Orthorhombic K2LiFeP2 from first principles

The starting structure is that of K2LiAlP2 (Ibam), with Al replaced by Fe.

Method
VASP relaxed the atoms and the lattice in PBE, with PBE PAW potentials (Li_sv, P, K_sv, Fe_pv), a 520 eV cutoff, Gaussian smearing of 0.1 eV and 5×5×5 k-points along the computed cell's own vectors. The spins are collinear and spin–orbit coupling is left out, so no moment has an orbital part. An atom's moment is the part within a sphere round it, so the atoms' moments needn't add up to the cell's. In a test, such moments on V to Ni lay typically 0.2 to 0.4 μB from measured ordered moments. In a test, a search of spin orders like the one below ended with antiparallel spins for three in four known antiferromagnets, and with parallel ones for seven in eight ferromagnets.

Computing times, on virtual CPUs of a shared Intel Xeon server
Method | k-points | Work | Runs | Total CPU time
PBE (VASP) | 5×5×5 | 1 cell of 24 atoms, relaxed | 16 | 21 h
A total includes any relaxation, mostly from another method's geometry, and further runs for band edges, spin states, other properties or references, whose cells and meshes can differ.

The PBE formation energy is against the pure elements, each relaxed by the same method, and has no fitted corrections. In a test on known compounds, such values lay typically 0.05 eV per atom from measured enthalpies, and over 0.18 in one case of ten. It doesn't show whether the crystal is stable against other compounds.

Structure
The crystal is orthorhombic (Ibam). Its 24-atom cell in extended XYZ format, in Å:
24
Lattice="0 0 -5.8432 3.0368 -7.4918 2.9216 -9.1102 -7.4918 2.9216" pbc="T T T"
Li -6.073 -7.492 -1.461
Li -6.073 -7.492 1.461
Li 0 -7.492 -1.461
Li 0 -7.492 1.461
P -4.343 -8.745 2.922
P -7.804 -8.745 0
P -4.343 -6.238 0
P -4.767 -13.73 0
P -1.307 -1.253 0
P -1.73 -8.745 0
P 1.73 -6.238 0
P -1.73 -6.238 -2.922
K -7.447 -10.069 2.922
K -4.7 -4.915 -2.922
K -4.411 -12.406 2.922
K -4.7 -10.069 0
K -1.374 -10.069 2.922
K 1.374 -4.915 -2.922
K -1.374 -4.915 0
K -1.663 -2.577 -2.922
Fe 0 0 -4.382
Fe 0 0 -1.461
Fe -3.037 -7.492 -1.461
Fe -3.037 -7.492 1.461

Spin moments in μB, in the same order of atoms:
PBE: 0.00 0.00 0.00 0.00 0.00 0.00 0.00 0.00 0.00 0.00 0.00 0.00 0.00 0.00 0.00 0.00 0.00 0.00 0.00 0.00 2.69 −2.69 −2.69 2.69

Results
Property | Method and value
Net spin moment of the 24-atom cell | PBE gives 0.00 μB
Formation energy | PBE gives −0.463 eV/atom
Volume | PBE gives 22.16 Å³ per atom

In PBE the state given has antiparallel spins that cancel, and a gap at the computed k-points. Its spins started with sizes of 3 μB on Fe. The cell was doubled to hold this order. The crystal was first relaxed from a start with parallel spins, and two other patterns of signs were then tried at that geometry. The lower lay 207 meV per atom of Fe below the first state, so it was relaxed in its turn and is the one given. The first had parallel spins, with a net moment of 11.00 μB for this cell. An order that wasn't tried may lie lower. The relaxation kept the symmetry of the atoms and their starting spins. Any distortions of under 0.02 Å were then averaged out.